Co2NF (P-4m2)

This crystal was built from Cu2NCl (C2; itself made from CuO by substitution) by replacing Cu by Co, then replacing Cl by F.

How was it computed?
PBEsol: plane-wave DFT (VASP), gave the structure
PET-MAD-S 1.6: machine-learned potential, relaxed for itself
r2SCAN: meta-GGA DFT (GPAW), at the PBEsol geometry

Computing times, on virtual CPUs of a shared server
Method | k-points | One run
PBEsol (VASP) | 12×12×6 | not given
r2SCAN (GPAW) | 12×12×6 | 3.2 min on 2 CPUs
PET-MAD-S 1.6 | n/a | under 1 s on 1 CPU
One run is the wall time to compute the 4-atom cell from scratch, at fixed geometry with those k-points, plus any analysis of its bands, orbitals and charges, which differs between methods.

The density of states is a broadened average over interpolated bands, and can be 20% or more from the value at the Fermi level itself. The orbitals' densities at the program's own Fermi level add up to more than the PBEsol density of states. Two such values in three are over 10% too low, and some by half. The properties listed below are for a state with no moment on Co. The Fermi velocity is from interpolated bands, which at times puts it 10 to 20% too low.

What does the calculation predict?
Formation energy (eV/atom): PBEsol gives −0.456
Volume per atom (Å³): PBEsol gives 9.99, PET-MAD-S 1.6 gives 9.75
Bulk modulus (GPa): PBEsol gives 163, PET-MAD-S 1.6 gives 149
Density of states at E_F (states/eV per atom): PBEsol gives 0.42, r2SCAN gives 0.34
Shear modulus (GPa): PBEsol gives 25, PET-MAD-S 1.6 gives 54
Highest phonon at Γ (cm⁻¹): PBEsol gives 919, PET-MAD-S 1.6 gives 798
Mean Fermi velocity (10⁵ m/s): PBEsol gives 1.9, r2SCAN gives 2.4

It has no band gap in PBEsol, and the states at the Fermi level are mainly Co d.

What is known of its stability?
At 0 K, PBEsol finds no imaginary vibration at the zone centre.

Where are the atoms?
The crystal is tetragonal, P-4m2 (No. 115), with a = 2.731 Å, c = 5.358 Å. Its sites are N 1c (1/2, 1/2, 1/2); F 1b (1/2, 1/2, 0); Co 2g (1/2, 0, 0.295).